YBiC3N6 (R3c)

This crystal was modelled from Y2C3N6 (R-3c) by replacing 50% of the Y by Bi in an ordered pattern.

We optimised the atoms and lattice with plane-wave HSE06 in VASP, keeping the symmetry. We then ran revTPSS (VASP) on the result. For comparison we relaxed it with r2SCAN (VASP) and the machine-learned potential MACE-MPA-0.

Computing times, on virtual CPUs of a shared Intel Xeon server
Method | k-points | One run
HSE06 (VASP) | 2×2×2 | 6.5 min on 16 CPUs
r2SCAN (VASP) | 4×4×4 | 3.6 min on 8 CPUs
revTPSS (VASP) | 4×4×4 | 11 min on 2 CPUs
CAM-B3LYP (VASP) | 2×2×2 | 5.3 min on 16 CPUs
MACE-MPA-0 | n/a | under 1 s on 1 CPU
One run is the wall time to compute the 22-atom cell from scratch, at fixed geometry with those k-points, plus any analysis of its bands, orbitals and charges, which differs between methods. Semilocal runs correct the energies, forces and stresses of HSE06 (VASP) for a coarse k-mesh, and a single run's time leaves them out.

Spin-orbit coupling is left out of the properties listed below, though the crystal holds Bi. The formation energy's elemental references include diamond-cubic C. The HSE06 k-mesh is coarse, which can put its gap about 0.1 eV off.

Band gap (eV): HSE06 gives 3.94, r2SCAN gives 3.33, revTPSS gives 3.13
Formation energy (eV/atom): HSE06 gives −0.326, r2SCAN gives −0.420, MACE-MPA-0 gives −0.412
Volume per atom (Å³): HSE06 gives 16.94, r2SCAN gives 16.97, MACE-MPA-0 gives 16.87
Bulk modulus (GPa): MACE-MPA-0 gives 83
Harmonic-mean electron mass (m_e): r2SCAN gives 1.008

In HSE06 the valence edge is mainly N p; the conduction edge is mainly Bi p and C p. CAM-B3LYP typically makes a semiconductor's gap 2.5 eV too wide. The hybrid CAM-B3LYP in the program VASP disagrees on the band gap, giving 6.65 eV.

At 0 K, MACE-MPA-0 finds no imaginary vibration at the zone centre. Its HSE06 energy of mixing from Y2C3N6 and Bi2C3N6 in the R-3c structure is −4 meV/atom.

Trigonal, R3c (No. 161, hexagonal axes), with a = 6.602 Å, c = 29.620 Å
C 18b (0.3104, 0.0127, 0.2500)
N 18b (0.3246, 0.0880, 0.2113), 18b (0.0625, 0.3499, 0.2880)
Bi 6a (0, 0, 0.3383)
Y 6a (0, 0, 0.1639)

Y has 6 N at 2.33 to 2.38 Å; Bi has 6 N at 2.33 to 2.60 Å.